Relaxed structures: HfNbAlC

Films of HfNbAlC with (10-10) faces were cut to different thicknesses. Each has the bulk's composition, and bare surfaces. The in-plane lattice was held at the bulk's, and all atoms relaxed.

The (10-10) surface of HfNbAlC (P-3m1), 5.5 Å film, relaxed in PBE:
16
Lattice="3.2002 0 0 0 14.1473 0 0 0 17.6191" pbc="T T F"
Al 0 10.278 6.016
Hf 0 1.969 7.116
Nb 0 5.199 7.193
C 1.6 0.512 7.436
C 1.6 6.573 7.469
Nb 0 8.026 7.911
Hf 0 13.107 7.898
Al 1.6 10.506 8.232
Al 0 3.641 9.387
Hf 1.6 1.041 9.722
Nb 1.6 6.121 9.708
C 0 7.575 10.15
C 0 13.636 10.183
Nb 1.6 8.949 10.426
Hf 1.6 12.178 10.503
Al 1.6 3.869 11.604

The (10-10) surface of HfNbAlC (P-3m1), 8.3 Å film, relaxed in PBE:
24
Lattice="3.2002 0 0 0 14.1473 0 0 0 20.3906" pbc="T T F"
Al 0 10.493 6.682
Hf 0 1.911 6.776
Nb 0 5.372 6.944
C 1.6 0.52 7.324
C 1.6 6.72 7.4
Hf 0 13.209 8.078
Nb 0 8.018 8.187
Al 0 3.633 9.005
Al 1.6 10.505 8.982
Hf 1.6 1.36 9.507
Nb 1.6 5.802 9.49
C 0 0 10.195
C 0 7.074 10.195
Nb 1.6 8.345 10.901
Hf 1.6 12.788 10.884
Al 1.6 3.642 11.408
Al 0 10.515 11.385
Nb 0 6.129 12.204
Hf 0 0.938 12.313
C 1.6 7.427 12.99
C 1.6 13.627 13.067
Nb 0 8.775 13.447
Hf 0 12.236 13.615
Al 0 3.654 13.708

The (10-10) surface of HfNbAlC (P-3m1), 11.1 Å film, relaxed in PBE:
32
Lattice="3.2002 0 0 0 14.1473 0 0 0 23.1621" pbc="T T F"
Hf 0 1.795 6.657
Al 0 10.477 6.842
Nb 0 5.52 6.88
C 1.6 0.425 7.253
C 1.6 6.825 7.4
Hf 0 13.161 8.101
Nb 0 8.068 8.27
Al 0 3.639 8.831
Al 1.6 10.524 9.199
Hf 1.6 1.373 9.373
Nb 1.6 5.798 9.44
C 0 0.028 10.162
C 0 7.06 10.237
Hf 1.6 12.903 11.023
Nb 1.6 8.271 11.061
Al 1.6 3.617 11.303
Al 0 10.53 11.859
Hf 0 1.244 12.139
Nb 0 5.877 12.101
C 1.6 7.088 12.925
C 1.6 14.119 13
Nb 0 8.349 13.722
Hf 0 12.774 13.789
Al 0 3.623 13.963
Al 1.6 10.508 14.331
Nb 1.6 6.079 14.892
Hf 1.6 0.986 15.061
C 0 7.322 15.762
C 0 13.722 15.909
Al 1.6 3.671 16.32
Nb 1.6 8.628 16.282
Hf 1.6 12.353 16.505

The (10-10) surface of HfNbAlC (P-3m1), 13.9 Å film, relaxed in PBE:
40
Lattice="3.2002 0 0 0 14.1473 0 0 0 25.9335" pbc="T T F"
Hf 0 1.769 6.646
Nb 0 5.565 6.885
Al 0 10.479 6.854
C 1.6 0.392 7.219
C 1.6 6.861 7.421
Hf 0 13.144 8.091
Nb 0 8.095 8.305
Al 0 3.654 8.801
Al 1.6 10.519 9.23
Hf 1.6 1.358 9.326
Nb 1.6 5.833 9.456
C 0 0.008 10.144
C 0 7.098 10.265
Hf 1.6 12.898 11.026
Nb 1.6 8.294 11.134
Al 1.6 3.625 11.266
Al 0 10.537 12.004
Hf 0 1.269 12.064
Nb 0 5.856 12.095
C 1.6 0 12.967
C 1.6 7.074 12.967
Nb 0 8.292 13.839
Al 0 3.61 13.93
Hf 0 12.879 13.87
Al 1.6 10.522 14.668
Nb 1.6 5.853 14.8
Hf 1.6 1.25 14.908
C 0 7.049 15.669
C 0 14.139 15.79
Nb 1.6 8.314 16.477
Hf 1.6 12.789 16.608
Al 1.6 3.628 16.703
Al 0 10.493 17.133
Nb 0 6.053 17.629
Hf 0 1.004 17.843
C 1.6 7.286 18.513
C 1.6 13.755 18.715
Nb 0 8.583 19.049
Al 0 3.668 19.079
Hf 0 12.378 19.287
